Ag6InSn (Fm-3m)

The starting structure is that of Ag3In (Pm-3m), with 1/2 of the In replaced by Sn in one ordered arrangement.

r2SCAN: meta-GGA DFT (our DFT code), gave the structure
HSE06: hybrid DFT (our DFT code), at the r2SCAN geometry
PBEsol: plane-wave DFT (our DFT code), relaxed for itself

Computing times, on virtual CPUs of a shared AMD EPYC server
Method | k-points | One run
r2SCAN (our DFT code) | 8×8×8 | 40 s on 1 CPU
PBEsol (our DFT code) | 8×8×8 | 24 s on 1 CPU
MS2 (VASP) | 8×8×8 | not given
HSE06 (our DFT code) | 7×7×7 | 48 s on 8 CPUs
One run is the wall time to compute the 8-atom cell from scratch, at fixed geometry with those k-points, plus any analysis of its bands, orbitals and charges, which differs between methods.

The resistivity is only the part that phonons cause in a perfect, ordered crystal, by the Boltzmann equation with harmonic phonons and no thermal expansion. In tests, half of 74 compounds measured 1.1 to 2 times r2SCAN's value, or 1.2 to 2.1 times PBEsol's, in part from their defects. A quarter measured more, carbides often several times as much, and a few about a third less than was computed. HSE06 tends to make a metal's bands too wide and its moments too large, so a GGA is often nearer to measurement. The density of states is a broadened average over interpolated bands, and can be 20% or more from the value at the Fermi level itself.

Property | r2SCAN | HSE06 | PBEsol
Formation energy (eV/atom) | 0.010 | n/a | −0.036
Volume per atom (Å³) | 18.60 | n/a | 17.95
Resistivity from phonons at 300 K (mean over directions), in μΩ cm | 8.02 | n/a | 6.82
Bulk modulus (GPa) | n/a | n/a | 102
Density of states at E_F (states/eV per atom) | 0.29 | 0.22 | 0.30

It has no band gap in r2SCAN, and the states at the Fermi level are mainly In p, Ag s and Sn p. It has none in HSE06 either. GAM in the program VASP disagrees on the volume per atom, giving 20.26 Å³. The machine-learned potential PET-OMat-S disagrees on the bulk modulus, giving 74 GPa.

At 0 K, r2SCAN finds no imaginary vibration in a supercell of 64 atoms.

The crystal is cubic (Fm-3m). Its primitive cell in POSCAR format:
Ag6InSn
1.0
0 4.206 4.206
4.206 0 4.206
4.206 4.206 0
Ag In Sn
6 1 1
Direct
0.5 0 0
0 0 0.5
0 0.5 0
0 0.5 0.5
0.5 0.5 0
0.5 0 0.5
0 0 0
0.5 0.5 0.5